Cubic Cu4I3Br from first principles

Cu4I3Br was modelled from CuI (F-43m) by replacing 25% of the I by Br in an ordered pattern.

Method
Structure relaxed by PBEsol in the program Quantum ESPRESSO. Also run on that structure: the hybrid PBE0 (VASP) and PBEsol+U (VASP; U = 5.2 eV on Cu d).

Computing times, on virtual CPUs of a shared server
Method | k-points | One run
PBEsol (Quantum ESPRESSO) | 4×4×4 | 4.1 min on 1 CPU
PBEsol+U (VASP) | 4×4×4 | not given
PBE0 (VASP) | 2×2×2 | not given
One run is the wall time to compute the 8-atom cell from scratch, at fixed geometry with those k-points, plus any analysis of its bands, orbitals and charges, which differs between methods.

Spin-orbit coupling is left out of the properties listed below, though the crystal holds I. The formation energy's elemental references include the Br2 molecule and the I2 molecule.

Structure
The crystal is cubic (P-43m). Its primitive cell in extended XYZ format, in Å:
8
Lattice="0 -5.8473 0 -5.8473 0 0 0 0 -5.8473" pbc="T T T"
Cu -1.424 -1.424 -1.424
Cu -4.424 -1.424 -4.424
Cu -1.424 -4.424 -4.424
Cu -4.424 -4.424 -1.424
Br 0 0 0
I -2.924 0 -2.924
I 0 -2.924 -2.924
I -2.924 -2.924 0

Cu has 1 Br at 2.47 and 3 I at 2.55 Å.

Properties
Property | Method and value
Band gap (eV) | PBEsol gives 0.91, PBE0 gives 3.25, PBEsol+U gives 1.71
Formation energy (eV/atom) | PBEsol gives −0.281
Volume per atom (Å³) | PBEsol gives 24.99
Harmonic-mean electron mass (m_e) | PBEsol+U gives 0.183
Harmonic-mean hole mass (m_e) | PBEsol+U gives 0.42

In PBEsol the gap is direct in this ordered cell; the valence edge is mainly Cu d and I p; the conduction edge is mainly Cu s. The tight-binding model GFN1-xTB disagrees on the harmonic-mean hole mass, giving 1.04 m_e.

Stability
At 0 K, PBEsol finds no imaginary vibration at the zone centre. Its PBEsol energy of mixing from CuI and CuBr in the F-43m structure is +6 meV/atom.